Relaxed structures: SnC

Films of SnC with (001) faces were cut to different thicknesses. Each has the bulk's composition, and bare surfaces. The in-plane lattice was held at the bulk's, and all atoms relaxed.

The (001) surface of SnC (Pnnm), 3.5 Å film, relaxed in PBEsol (GPAW):
8
Lattice="5.8574 0 0 0 6.2439 0 0 0 14.767" pbc="T T F"
Sn 3.74 1.292 6.009
Sn 2.117 4.951 6.009
C 5.426 0.492 7.172
C 0.431 5.752 7.172
C 2.497 2.63 7.595
C 3.36 3.614 7.595
Sn 0.812 1.829 8.758
Sn 5.046 4.414 8.758

The (001) surface of SnC (Pnnm), 5.3 Å film, relaxed in PBEsol (GPAW):
12
Lattice="5.8574 0 0 0 6.2439 0 0 0 16.534" pbc="T T F"
Sn 3.521 1.376 6.34
Sn 2.336 4.868 6.34
C 5.612 0.609 6.716
C 0.245 5.635 6.716
Sn 0.729 1.911 8.267
C 2.959 2.403 8.267
C 2.899 3.841 8.267
Sn 5.128 4.333 8.267
C 5.612 0.609 9.818
C 0.245 5.635 9.818
Sn 3.521 1.376 10.194
Sn 2.336 4.868 10.194

The (001) surface of SnC (Pnnm), 7.1 Å film, relaxed in PBEsol (GPAW):
16
Lattice="5.8574 0 0 0 6.2439 0 0 0 18.3011" pbc="T T F"
Sn 3.543 1.373 6.176
Sn 2.315 4.871 6.176
C 5.435 0.503 6.972
C 0.423 5.741 6.972
C 2.859 2.388 8.101
C 2.998 3.856 8.101
Sn 0.673 1.877 8.437
Sn 5.184 4.367 8.437
Sn 3.602 1.245 9.864
Sn 2.255 4.999 9.864
C 5.788 0.734 10.2
C 0.07 5.51 10.2
C 2.506 2.619 11.329
C 3.351 3.625 11.329
Sn 0.614 1.749 12.126
Sn 5.243 4.495 12.126
